Relaxed structures: LaZnIn

In LaZnIn, one In atom in 8 was replaced by Ge, Hg or Pb. All runs used one cell of 24 atoms, in which the atoms and the lattice relaxed.

Ge substituting for In in LaZnIn (P63mc), 1 in 8, relaxed in r2SCAN:
24
Lattice="-4.7338 -0.0009 -7.8641 4.7338 -0.0009 -7.8641 -4.7338 -8.1995 -0.001" pbc="T T T"
La -4.734 -8.152 -11.77
La -2.439 -4.105 -11.799
Zn -7.094 -6.827 -10.205
Zn -2.373 -6.827 -10.205
Zn -4.734 -2.75 -10.174
Zn 0 -2.735 -10.242
Ge -4.734 -5.47 -9.766
In 0 -5.43 -9.665
In -2.333 -1.386 -9.593
In 2.333 -1.386 -9.593
La 0 -8.187 -7.857
La -4.734 -8.062 -7.876
La -6.995 -4.176 -7.886
La -2.473 -4.176 -7.886
Zn 0 -5.44 -6.326
Zn -2.351 -1.386 -6.326
Zn 2.351 -1.386 -6.326
Zn -4.734 -5.453 -5.867
In 0 -2.722 -5.814
In -7.112 -6.855 -5.713
In -2.356 -6.855 -5.713
In -4.734 -2.701 -5.664
La -2.294 -4.104 -3.935
La 0 -0.043 -3.919

Ge substituting for In in LaZnIn (P63mc), 1 in 8, relaxed in PBEsol:
24
Lattice="-4.7007 -0.0003 -7.6415 4.7007 -0.0003 -7.6415 -4.7007 -8.1416 -0.0004" pbc="T T T"
La -2.418 -4.072 -11.471
La -4.701 -8.1 -11.437
Zn -7.04 -6.774 -9.911
Zn -2.362 -6.774 -9.911
Zn -4.701 -2.735 -9.875
Zn 0 -2.716 -9.948
Ge -4.701 -5.429 -9.484
In 0 -5.391 -9.405
In -2.316 -1.376 -9.322
In 2.316 -1.376 -9.322
La -4.701 -8.003 -7.655
La -6.947 -4.147 -7.665
La -2.454 -4.147 -7.665
La 0 -8.126 -7.644
Zn 0 -5.404 -6.135
Zn -2.338 -1.375 -6.142
Zn 2.338 -1.375 -6.142
Zn -4.701 -5.415 -5.693
In 0 -2.701 -5.658
In -7.065 -6.808 -5.549
In -2.336 -6.808 -5.549
In -4.701 -2.679 -5.51
La -2.282 -4.072 -3.83
La 0 -0.043 -3.809

Hg substituting for In in LaZnIn (P63mc), 1 in 8, relaxed in r2SCAN:
24
Lattice="-4.7618 -0.0006 -7.872 4.7618 -0.0006 -7.872 -4.7618 -8.2454 -0.0007" pbc="T T T"
La 0 0 -15.736
La -4.762 -8.218 -11.773
La -2.419 -4.129 -11.788
Zn -7.153 -6.873 -10.197
Zn -2.37 -6.873 -10.197
Zn 0 -2.753 -10.215
Zn -4.762 -2.74 -10.193
Hg -4.762 -5.498 -9.709
In 0 -5.495 -9.628
In -2.379 -1.376 -9.621
In 2.379 -1.376 -9.621
La -4.762 -8.174 -7.898
La -7.082 -4.16 -7.897
La -2.441 -4.16 -7.897
Zn 0 -5.486 -6.333
Zn -2.373 -1.381 -6.32
Zn 2.373 -1.381 -6.32
Zn -4.762 -5.495 -6.183
In 0 -2.749 -5.751
In -7.148 -6.876 -5.693
In -2.375 -6.876 -5.693
In -4.762 -2.74 -5.658
La -2.343 -4.129 -3.916
La 0 -0.018 -3.941

Hg substituting for In in LaZnIn (P63mc), 1 in 8, relaxed in PBEsol:
24
Lattice="-4.7298 -0.0026 -7.6355 4.7298 -0.0026 -7.6355 -4.7298 -8.1888 -0.0027" pbc="T T T"
La -4.73 -8.169 -11.417
La -2.403 -4.098 -11.438
Zn -7.11 -6.829 -9.896
Zn -2.35 -6.829 -9.896
Zn -4.73 -2.72 -9.883
Zn 0 -2.737 -9.9
Hg -4.73 -5.463 -9.432
In 0 -5.459 -9.36
In -2.362 -1.369 -9.332
In 2.362 -1.369 -9.332
La -4.73 -8.119 -7.664
La -7.039 -4.137 -7.666
La -2.421 -4.137 -7.666
La 0 -8.187 -7.635
Zn 0 -5.45 -6.133
Zn -2.358 -1.376 -6.131
Zn 2.358 -1.376 -6.131
Zn -4.73 -5.456 -5.951
In 0 -2.732 -5.591
In -7.106 -6.832 -5.521
In -2.354 -6.832 -5.521
In -4.73 -2.717 -5.492
La -2.327 -4.096 -3.803
La 0 -0.025 -3.831

Pb substituting for In in LaZnIn (P63mc), 1 in 8, relaxed in r2SCAN:
24
Lattice="-4.7841 -0.0002 -7.8426 4.7841 -0.0002 -7.8426 -4.7841 -8.2854 -0.0002" pbc="T T T"
La -2.4 -4.145 -15.657
La -2.395 -4.135 -11.763
La 0 -0.005 -11.758
Zn -7.238 -6.941 -10.226
Zn -2.33 -6.941 -10.226
Zn 0 -2.762 -10.188
Zn -4.784 -2.691 -10.217
Pb -4.784 -5.523 -9.635
In 0 -5.506 -9.62
In -2.377 -1.391 -9.595
In 2.377 -1.391 -9.595
La 0 -8.28 -7.838
La -2.384 -4.145 -7.815
La 0 -0.002 -7.814
Zn 0 -5.522 -6.253
Zn -2.392 -1.383 -6.262
Zn 2.392 -1.383 -6.262
Zn -4.784 -5.52 -6.079
In -7.187 -6.91 -5.691
In -2.381 -6.91 -5.691
In 0 -2.763 -5.702
In -4.784 -2.749 -5.688
La -2.389 -4.135 -3.92
La 0 -0.01 -3.938

Pb substituting for In in LaZnIn (P63mc), 1 in 8, relaxed in PBEsol:
24
Lattice="-4.7476 -0.0001 -7.6291 4.7476 -0.0001 -7.6291 -4.7476 -8.2222 -0.0001" pbc="T T T"
La -2.386 -4.11 -15.235
La -2.372 -4.104 -11.448
La 0 -0.009 -11.443
Zn -7.178 -6.885 -9.939
Zn -2.317 -6.885 -9.939
Zn -4.748 -2.676 -9.932
Zn 0 -2.74 -9.901
Pb -4.748 -5.481 -9.37
In 0 -5.466 -9.361
In -2.36 -1.379 -9.338
In 2.36 -1.379 -9.338
La 0 -8.216 -7.631
La -2.362 -4.11 -7.605
La 0 -0.007 -7.605
Zn 0 -5.481 -6.072
Zn -2.375 -1.372 -6.081
Zn 2.375 -1.372 -6.081
Zn -4.748 -5.479 -5.924
In -7.133 -6.857 -5.54
In -2.362 -6.857 -5.54
In -4.748 -2.728 -5.54
In 0 -2.742 -5.544
La -2.376 -4.104 -3.819
La 0 -0.007 -3.834
